Computed properties of RuNiGe (P4/nmm)

RuNiGe was built from PdNiGe (P4/nmm) by replacing Pd by Ru.

Structure relaxed by r2SCAN in a DFT program. Relaxed separately: the hybrid HSE06 and PBEsol.

Computing times, on virtual CPUs of a shared Intel Xeon server
Method | k-points | One run
r2SCAN | 11×11×7 | 2.6 min on 1 CPU
PBEsol | 11×11×7 | 1.9 min on 1 CPU
r2SCAN+rVV10 | 11×11×7 | 64 s on 1 CPU
HSE06 | 9×9×6 | 77 s on 8 CPUs
One run is the wall time to compute the 6-atom cell from scratch, at fixed geometry with those k-points, plus any analysis of its bands, orbitals and charges, which differs between methods.

A machine-learned potential finds that this structure, once disturbed, distorts and gains at least 6 meV per atom. r2SCAN tends to overstate a metal's moments. The plasma energy is the unscreened one, from the bands' slopes on the Fermi surface, which was sampled on a fine grid of its own, and not on the k-mesh. It is not the plasmon's energy, which is shifted by transitions between bands. Among metals that have been measured, Drude fits to optical data mostly come within 10% of such values for simple and noble metals. They are up to about 40% lower for transition metals and their compounds, and lower still for strongly correlated ones. The mean over directions is a root mean square. HSE06 tends to make a metal's bands too wide and its moments too large, so a GGA is often nearer to measurement. Bulk RuNiGe was computed with parallel spins. At its relaxed geometry under PBEsol, the lower of two antiparallel starts ends within 15 meV per magnetic atom, so the true order is left open. That test may not hold for r2SCAN, which finds much larger moments.

Formation energy (eV/atom): r2SCAN gives −0.133, HSE06 gives −0.275, PBEsol gives −0.138
Spin moment per atom (μB): r2SCAN gives 0.55, HSE06 gives 0.62, PBEsol gives 0.21
Volume per atom (Å³): r2SCAN gives 13.13, HSE06 gives 13.09, PBEsol gives 12.83
Drude plasma energy (mean over directions), in eV: r2SCAN gives 3.23, PBEsol gives 3.41

It has no band gap in r2SCAN, and the states at the Fermi level are mainly Ru d and Ni d. It has none in HSE06 either.

At 0 K, PBEsol finds almost no stiffness against one strain.

The crystal is tetragonal, P4/nmm (No. 129, origin choice 1), with a = 3.575 Å, c = 6.164 Å. Its sites are Ni 2a (0, 0, 0); Ge 2c (0, 1/2, 0.257); Ru 2c (1/2, 0, 0.347).